Relaxed structures: CdHg4Te5

The amount of In in CdHg4Te5 was varied, by putting it in place of one Hg atom (site 2 of 2) in cells of 20 and 10 atoms. In each cell the atoms and the lattice relaxed.

CdHg4Te5 (I-4m2), relaxed in PBEsol (VASP):
{"group": "I-4m2", "cell": {"a": 4.624, "c": 32.325}, "sites": [["Cd", "2b", 0, 0, 0.5], ["Hg", "4e", 0, 0, 0.0999], ["Hg", "4e", 0, 0, 0.3001], ["Te", "2c", 0, 0.5, 0.25], ["Te", "4f", 0, 0.5, 0.0497], ["Te", "4f", 0, 0.5, 0.6499]]}

CdHg4Te5 (I-4m2), relaxed in LDA (CP2K):
{"group": "I-4m2", "cell": {"a": 4.594, "c": 32.115}, "sites": [["Cd", "2b", 0, 0, 0.5], ["Hg", "4e", 0, 0, 0.0998], ["Hg", "4e", 0, 0, 0.3001], ["Te", "2c", 0, 0.5, 0.25], ["Te", "4f", 0, 0.5, 0.0497], ["Te", "4f", 0, 0.5, 0.6498]]}

In substituting for Hg (site 2 of 2) in CdHg4Te5 (I-4m2), 12.5% In, relaxed in PBEsol (VASP):
20
Lattice="4.6333 4.6382 0 4.6336 -4.6385 0 2.3167 2.3191 -16.3099" pbc="T T T"
Cd 4.633 0 -16.279
Cd 4.633 4.638 -16.302
Te 4.626 2.325 -14.695
Te 9.274 2.313 -14.695
Hg 2.317 2.319 -13.055
Hg 6.95 2.319 -13.088
Te 6.948 0.01 -11.44
Te 6.952 4.628 -11.44
Hg 4.633 4.638 -9.85
Hg 4.633 0 -9.844
Te 4.645 2.32 -8.18
Te 9.255 2.317 -8.18
In 2.317 2.319 -6.53
Hg 6.95 2.319 -6.513
Te 2.315 -0.003 -4.868
Te 6.952 0.003 -4.868
Hg 4.633 0 -3.202
Hg 4.633 4.638 -3.193
Te 4.625 -2.316 -1.595
Te 4.642 2.316 -1.595

In substituting for Hg (site 2 of 2) in CdHg4Te5 (I-4m2), 12.5% In, relaxed in LDA (CP2K):
20
Lattice="4.6164 4.5975 0 4.6165 -4.5976 0 2.3082 2.2988 -16.1975" pbc="T T T"
Cd 4.616 0 -16.172
Cd 4.616 4.598 -16.192
Te 4.615 2.304 -14.588
Te 9.234 2.293 -14.588
Hg 2.308 2.299 -12.982
Hg 6.925 2.299 -12.989
Te 6.923 0.002 -11.359
Te 6.926 4.596 -11.359
Hg 4.616 0 -9.775
Hg 4.616 4.598 -9.781
Te 4.651 2.3 -8.125
Te 9.199 2.297 -8.125
In 2.308 2.299 -6.509
Hg 6.925 2.299 -6.456
Te 2.308 0 -4.823
Te 6.925 0 -4.823
Hg 4.616 0 -3.183
Hg 4.616 4.598 -3.182
Te 4.609 -2.299 -1.58
Te 4.624 2.298 -1.58

In substituting for Hg (site 2 of 2) in CdHg4Te5 (I-4m2), 25% In, relaxed in PBEsol (VASP) (doubtful):
10
Lattice="0 -4.6879 0 -4.6907 0 0 2.3453 -2.3439 -16.2213" pbc="T T T"
Cd 0 -4.688 -16.186
Te 0 -2.344 -14.616
Hg -2.345 -2.344 -13.019
Te -2.345 -4.688 -11.408
Hg 0 -4.688 -9.846
Te 0 -2.344 -8.144
In -2.345 -2.344 -6.486
Te -2.345 -4.688 -4.82
Hg 0 -4.688 -3.131
Te 0 -2.344 -1.562

In substituting for Hg (site 2 of 2) in CdHg4Te5 (I-4m2), 25% In, relaxed in LDA (CP2K):
10
Lattice="0 -4.66 0 -4.6617 0 0 2.3308 -2.33 -16.0865" pbc="T T T"
Cd 0 -4.66 -16.054
Te 0 -2.33 -14.493
Hg -2.331 -2.33 -12.911
Te -2.331 -4.66 -11.312
Hg 0 -4.66 -9.754
Te 0 -2.33 -8.078
In -2.331 -2.33 -6.431
Te -2.331 -4.66 -4.78
Hg 0 -4.66 -3.113
Te 0 -2.33 -1.551
